Relaxed structures: Rb6PAs

Films of Rb6PAs with (11-20) faces were cut to different thicknesses. Each has the bulk's composition, and bare surfaces. The in-plane lattice was held at the bulk's, and all atoms relaxed.

Rb6PAs (P-6m2), relaxed in PBE (GPAW):
{"group": "P-6m2", "cell": {"a": 6.102, "c": 10.748}, "sites": [["As", "1c", "1/3", "2/3", 0], ["P", "1f", "2/3", "1/3", 0.5], ["Rb", "1a", 0, 0, 0], ["Rb", "1b", 0, 0, 0.5], ["Rb", "2h", "1/3", "2/3", 0.3304], ["Rb", "2i", "2/3", "1/3", 0.1745]]}

The (11-20) surface of Rb6PAs (P-6m2), 6.1 Å film, relaxed in PBE (GPAW):
16
Lattice="10.7479 0 0 0 10.5689 0 0 0 16.0574" pbc="T T F"
Rb 0 4.422 5.954
Rb 5.374 6.155 6.025
Rb 3.498 1.654 6.597
Rb 7.25 1.654 6.597
Rb 1.944 8.918 6.595
Rb 8.803 8.918 6.595
As 0 1.331 7.488
P 5.374 9.223 7.528
P 5.374 3.938 8.529
As 0 6.616 8.569
Rb 1.944 3.634 9.463
Rb 8.803 3.634 9.463
Rb 3.498 6.938 9.46
Rb 7.25 6.938 9.46
Rb 5.374 0.871 10.033
Rb 0 9.707 10.104

The (11-20) surface of Rb6PAs (P-6m2), 9.2 Å film, relaxed in PBE (GPAW):
24
Lattice="10.7479 0 0 0 10.5689 0 0 0 19.1149" pbc="T T F"
Rb 3.385 1.644 6.046
Rb 7.363 1.644 6.046
Rb 2.059 8.829 6.075
Rb 8.689 8.829 6.075
Rb 0 4.714 6.353
Rb 5.374 5.848 6.462
As 0 1.305 6.642
P 5.374 9.239 6.762
Rb 5.374 0.582 9.557
Rb 1.974 3.366 9.557
Rb 8.774 3.366 9.557
P 5.374 4.155 9.557
As 0 6.499 9.557
Rb 3.492 7.341 9.557
Rb 7.256 7.341 9.557
Rb 0 10.071 9.557
P 5.374 9.239 12.353
As 0 1.305 12.473
Rb 5.374 5.848 12.652
Rb 0 4.714 12.762
Rb 2.059 8.829 13.04
Rb 8.689 8.829 13.04
Rb 3.385 1.644 13.069
Rb 7.363 1.644 13.069

The (11-20) surface of Rb6PAs (P-6m2), 12.2 Å film, relaxed in PBE (GPAW):
32
Lattice="10.7479 0 0 0 10.5689 0 0 0 22.1723" pbc="T T F"
Rb 0 4.626 5.815
Rb 5.374 5.948 5.939
Rb 1.923 8.906 6.296
Rb 8.825 8.906 6.296
Rb 3.524 1.624 6.353
Rb 7.224 1.624 6.353
As 0 1.415 6.897
P 5.374 9.132 7.005
As 0 6.7 8.742
P 5.374 3.874 8.751
Rb 1.955 3.545 9.174
Rb 8.793 3.545 9.174
Rb 3.476 7.064 9.208
Rb 7.272 7.064 9.208
Rb 5.374 0.34 9.796
Rb 0 10.237 9.793
Rb 0 4.953 12.379
Rb 5.374 5.625 12.376
Rb 3.476 1.78 12.965
Rb 7.272 1.78 12.965
Rb 1.955 8.83 12.998
Rb 8.793 8.83 12.998
As 0 1.416 13.431
P 5.374 9.158 13.421
P 5.374 3.847 15.167
As 0 6.699 15.275
Rb 3.524 6.909 15.819
Rb 7.224 6.909 15.819
Rb 1.923 3.621 15.877
Rb 8.825 3.621 15.877
Rb 5.374 0.663 16.233
Rb 0 9.911 16.358

The (11-20) surface of Rb6PAs (P-6m2), 15.3 Å film, relaxed in PBE (GPAW):
40
Lattice="10.7479 0 0 0 10.5689 0 0 0 25.2298" pbc="T T F"
Rb 0 4.575 5.784
Rb 3.382 1.33 5.884
Rb 7.365 1.33 5.884
Rb 1.949 8.592 6.298
Rb 8.799 8.592 6.298
Rb 5.374 5.643 6.428
As 0 1.314 6.541
P 5.374 9.013 6.855
As 0 6.713 8.889
Rb 1.917 3.525 9.203
Rb 8.831 3.525 9.203
Rb 3.53 7.203 9.51
Rb 7.218 7.203 9.51
Rb 0 10.337 9.491
Rb 5.374 0.435 9.563
P 5.374 4.005 9.597
As 0 1.681 12.615
Rb 3.513 2.231 12.615
Rb 7.235 2.231 12.615
Rb 0 5.251 12.615
Rb 5.374 5.724 12.615
Rb 2.045 9.182 12.615
P 5.374 9.228 12.615
Rb 8.703 9.182 12.615
P 5.374 4.005 15.633
Rb 5.374 0.435 15.667
Rb 3.53 7.203 15.72
Rb 7.218 7.203 15.72
Rb 0 10.337 15.739
Rb 1.917 3.525 16.026
Rb 8.831 3.525 16.026
As 0 6.713 16.341
P 5.374 9.013 18.375
As 0 1.314 18.689
Rb 5.374 5.643 18.802
Rb 1.949 8.592 18.931
Rb 8.799 8.592 18.931
Rb 3.382 1.33 19.346
Rb 7.365 1.33 19.346
Rb 0 4.575 19.445
